Monoclinic SrZnSO5 from first principles

SrZnSO5 was modelled from CaZnTeO5 (C2/c) by replacing Ca by Sr, then replacing Te by S.

Structure relaxed by HSE06 in a DFT program. Relaxed separately: r2SCAN and the machine-learned potential PET-OMat-S.

Computing times, on virtual CPUs of a shared AMD EPYC server
Method | k-points | One run
HSE06 | 4×4×3 | 47 s on 2 CPUs
r2SCAN | 5×5×4 | 57 s on 1 CPU
r2SCAN+D3(BJ)-ATM | 5×5×4 | 24 s on 1 CPU
HISS | 3×3×3 | 65 s on 1 CPU
PET-OMat-S | n/a | under 1 s on 1 CPU
One run is the wall time to compute the 16-atom cell from scratch, at fixed geometry with those k-points, plus any analysis of its bands, orbitals and charges, which differs between methods. Semilocal runs correct the energies, forces and stresses of HSE06 and HISS for a coarse k-mesh, and a single run's time leaves them out.

A machine-learned potential finds that this structure, once disturbed, distorts and gains at least 329 meV per atom. The formation energy's elemental references include the S8 molecule.

data_SrZnSO5
_symmetry_space_group_name_H-M 'C2/c'
_symmetry_Int_Tables_number 15
_cell_length_a 6.242
_cell_length_b 8.949
_cell_length_c 6.73
_cell_angle_alpha 90
_cell_angle_beta 110.08
_cell_angle_gamma 90
loop_
_atom_site_label
_atom_site_fract_x
_atom_site_fract_y
_atom_site_fract_z
O1 0 0.0595 0.75
O2 0.0883 0.1677 0.0747
O3 0.2709 0.0553 0.561
Sr1 0 0.6642 0.25
Zn1 0 0.3076 0.25
S1 0 0 0

At 0 K, HSE06 finds it unstable, with imaginary vibration at the zone centre (down to 290i cm⁻¹).

Property | Method and value
Band gap (eV) | HSE06 gives 3.41, r2SCAN gives 2.16
Formation energy (eV/atom) | HSE06 gives −1.463, r2SCAN gives −1.591
Volume per atom (Å³) | HSE06 gives 11.03, r2SCAN gives 10.99, PET-OMat-S gives 11.51
Harmonic-mean electron mass (m_e) | r2SCAN gives 0.374
Harmonic-mean hole mass (m_e) | r2SCAN gives 2.21

In HSE06 the gap is direct. The hybrid HISS in a DFT program disagrees on the band gap, giving 4.72 eV.